InSb5Al2N8 (I-4m2)

InSb5Al2N8 was derived from InGa5Al2N8 (I-4m2; itself made from Ga3AlN4 by substitution) by replacing Ga by Sb.

Method
Structure relaxed by PBEsol in the program VASP. Relaxed separately: the machine-learned potential PET-OMat-S.

Computing times, on virtual CPUs of a shared server
Method | k-points | One run
PBEsol (VASP) | 7×7×7 | 3.1 min on 2 CPUs
r2SCAN (VASP) | 7×7×7 | 3.7 min on 6 CPUs
PET-OMat-S | n/a | under 1 s on 1 CPU
One run is the wall time to compute the 16-atom cell from scratch, at fixed geometry with those k-points, plus any analysis of its bands, orbitals and charges, which differs between methods.

A machine-learned potential finds that this structure, once disturbed, distorts and gains at least 244 meV per atom. The density of states is a broadened average over interpolated bands, and can be 20% or more from the value at the Fermi level itself.

Properties
Method | Formation energy (eV/atom) | Volume per atom (Å³) | Density of states within 0.4 eV of E_F (states/eV per atom)
PBEsol | 0.291 | 15.47 | 0.43
PET-OMat-S | 0.348 | 16.10 | n/a

It has no band gap in PBEsol.

Stability
At 0 K, PET-OMat-S finds it unstable, with imaginary vibration at the zone centre (down to 250i cm⁻¹). In PBEsol it is unstable against its elements.

Structure
The crystal is tetragonal (I-4m2). Its primitive cell in fractional coordinates:
a, b, c = 7.042, 7.042, 7.042 Å; α, β, γ = 119.83°, 119.83°, 90.29°
N 0.6641 0.8859 0.2218
N 0.6613 0.8864 0.7749
N 0.6641 0.4423 0.7782
N 0.1115 0.8864 0.2251
N 0.1136 0.3387 0.2251
N 0.1141 0.3359 0.7782
N 0.1136 0.8885 0.7749
N 0.5577 0.3359 0.2218
Al 0.7749 0.7749 0
Al 0.2251 0.2251 0
Sb 0.2669 0.7331 0
Sb 0.25 0.75 0.5
Sb 0.2669 0.2669 0.5338
Sb 0.7331 0.2669 0
Sb 0.7331 0.7331 0.4662
In 0.75 0.25 0.5